Relaxed structures: Al2InGaTeSe3

Sheets with different numbers of (100) layers were taken from layered Al2InGaTeSe3, stacked as in the bulk. Indices refer to the conventional cell of the ordered crystal (Cm). Each sheet stands free in vacuum, and its atoms and in-plane lattice relaxed.

A sheet of Al2InGaTeSe3 (Cm), 1 layer, relaxed in PBE+D3(BJ):
8
Lattice="6.7501 0 0 0 3.8867 0 0 0 18.1533" pbc="T T F"
Te 3.417 1.943 6.48
Se 0.184 0 6.565
Al 5.813 1.943 7.552
Ga 2.316 0 7.962
In 5.845 1.943 10.197
Al 2.31 0 10.483
Se 3.451 1.943 11.463
Se 0.195 0 11.656

A sheet of Al2InGaTeSe3 (Cm), 2 layers, relaxed in PBE+D3(BJ):
16
Lattice="6.7493 0 0 0 3.8881 0 0 0 26.4146" pbc="T T F"
Te 3.414 1.944 6.48
Se 0.185 0 6.561
Al 5.813 1.944 7.544
Ga 2.316 0 7.963
In 5.843 1.944 10.186
Al 2.311 0 10.484
Se 3.456 1.944 11.461
Se 0.189 0 11.643
Te 2.451 0 14.764
Se 5.957 1.944 14.822
Al 4.851 0 15.819
Ga 1.335 1.944 16.226
In 4.884 0 18.463
Al 1.335 1.944 18.746
Se 2.482 0 19.716
Se 5.974 1.944 19.929

A sheet of Al2InGaTeSe3 (Cm), 4 layers, relaxed in PBE+D3(BJ):
32
Lattice="6.7496 0 0 0 3.8891 0 0 0 42.9373" pbc="T T F"
Te 3.412 1.945 6.492
Se 0.183 0 6.574
Al 5.811 1.945 7.556
Ga 2.314 0 7.975
In 5.842 1.945 10.197
Al 2.31 0 10.496
Se 3.454 1.945 11.473
Se 0.187 0 11.654
Te 2.447 0 14.77
Se 5.959 1.945 14.824
Al 4.85 0 15.816
Ga 1.335 1.945 16.234
In 4.881 0 18.456
Al 1.335 1.945 18.753
Se 2.487 0 19.72
Se 5.966 1.945 19.918
Te 1.48 1.945 23.019
Se 4.991 0 23.075
Al 3.882 1.945 24.067
Ga 0.367 0 24.483
In 3.913 1.945 26.707
Al 0.367 0 27.003
Se 1.518 1.945 27.97
Se 4.999 0 28.169
Te 0.513 0 31.275
Se 4.019 1.945 31.334
Al 2.913 0 32.331
Ga 6.147 1.945 32.737
In 2.945 0 34.975
Al 6.146 1.945 35.257
Se 0.544 0 36.227
Se 4.036 1.945 36.44
